Tetragonal Hf4FeSb2 from first principles

The starting structure is that of Ti4CrBi2 (I4/mcm), with Cr replaced by Fe, Ti replaced by Hf, and Bi replaced by Sb.

Method
VASP relaxed the atoms and the lattice in PBE, with PBE PAW potentials (Fe_pv, Sb, Hf_pv), a 520 eV cutoff, Gaussian smearing of 0.1 eV and 6×6×6 k-points along the computed cell's own vectors. The spins are collinear and spin–orbit coupling is left out, so no moment has an orbital part. An atom's moment is the part within a sphere round it, so the atoms' moments needn't add up to the cell's. In a test, a search of spin orders like the one below ended with antiparallel spins for three in four known antiferromagnets, and with parallel ones for seven in eight ferromagnets.

Computing times, on virtual CPUs of a shared server
Method | k-points | Work | Runs | Total CPU time
PBE (VASP) | 6×6×6 | 1 cell of 14 atoms, relaxed | 6 | 8.7 h
A total includes any relaxation, mostly from another method's geometry, and further runs for band edges, spin states, other properties or references, whose cells and meshes can differ.

The PBE formation energy is against the pure elements, each relaxed by the same method, and has no fitted corrections. In a test on known compounds, such values lay typically 0.05 eV per atom from measured enthalpies, and over 0.18 in one case of ten. It doesn't show whether the crystal is stable against other compounds.

Structure
The crystal is tetragonal, I4/mcm (No. 140), with a = 10.813 Å, c = 5.243 Å. These and the sites are of the conventional cell, and the computed one has 14 atoms.

Element | Site | Position | Spin moment in PBE (μB)
Fe | 4a | 0, 0, 1/4 | 0.37
Sb | 8h | 0.1421, 0.3579, 0 | 0.00
Hf | 16k | 0.1977, 0.0817, 0 | 0.03

Results
Property | Method and value
Net spin moment of the 14-atom cell | PBE gives 1.13 μB
Formation energy | PBE gives −0.456 eV/atom
Volume | PBE gives 21.90 Å³ per atom

In PBE the state given has parallel spins, and no gap or one of under 0.1 eV. Its spins started with sizes of 3 μB on Fe. The crystal was first relaxed from a start with parallel spins, and two other patterns of signs were then tried at that geometry. The first state is the one given. The nearest other had no atom with a moment of 0.1 μB or more, with a net moment of 0.00 μB for this cell, and lay within 1 meV per atom of Fe of it, above or below. So small a difference leaves the true order open. The relaxation kept the symmetry of the atoms and their starting spins. Any distortions of under 0.02 Å were then averaged out.